Monoclinic HfZrSi3Ge from first principles

This crystal was modelled from HfTiSi4 (Amm2; itself made from TiSi2 by substitution) by replacing 25% of the Si by Ge in an ordered pattern, then replacing Ti by Zr.

How was it computed?
VASP relaxed the cell in r2SCAN, with PBE PAW potentials (Si, Ge_d, Zr_sv, Hf_pv), a 500 eV cutoff, Gaussian smearing of 0.1 eV. A copy was also relaxed with PBEsol (VASP) and the machine-learned potential PET-OMat-S.

Computing times, on virtual CPUs of a shared Intel Xeon server
Method | k-points | One run
r2SCAN (VASP) | 6×6×4 | 5.3 min on 2 CPUs
PBEsol (VASP) | 6×6×4 | 2.7 min on 2 CPUs
revTPSS (VASP) | 6×6×4 | 8.9 min on 1 CPU
PET-OMat-S | n/a | under 1 s on 1 CPU
One run is the wall time to compute the 12-atom cell from scratch, at fixed geometry with those k-points, plus any analysis of its bands, orbitals and charges, which differs between methods.

The density of states is a broadened average over interpolated bands, and can be 20% or more from the value at the Fermi level itself.

What does the calculation predict?
Formation energy (eV/atom): r2SCAN gives −0.585, PBEsol gives −0.682, PET-OMat-S gives −0.573
Volume per atom (Å³): r2SCAN gives 16.84, PBEsol gives 16.47, PET-OMat-S gives 17.03
Bulk modulus (GPa): PET-OMat-S gives 117
Density of states within 0.4 eV of E_F (states/eV per atom): r2SCAN gives 0.28, PBEsol gives 0.30

It has no band gap in r2SCAN, and the states at the Fermi level are mainly Zr d and Hf d.

What is known of its stability?
At 0 K, PET-OMat-S finds no imaginary vibration in a supercell of 48 atoms.

Where are the atoms?
The crystal is monoclinic (Cm). Its primitive cell in POSCAR format:
HfZrSi3Ge
1.0
3.6746 3.7026 -0.0003
-3.6746 3.7026 -0.0003
0 -1.8519 7.4282
Si Ge Zr Hf
6 2 2 2
Direct
0.4743 0.9743 0.8937
0.7736 0.7785 0.1046
0.2785 0.2736 0.1046
0.1259 0.6259 0.5018
0.1256 0.1253 0.5031
0.6253 0.6256 0.5031
0.9711 0.4711 0.8875
0.6255 0.1255 0.501
0.3015 0.8015 0.2132
0.8046 0.3046 0.2127
0.949 0.9451 0.7873
0.4451 0.449 0.7873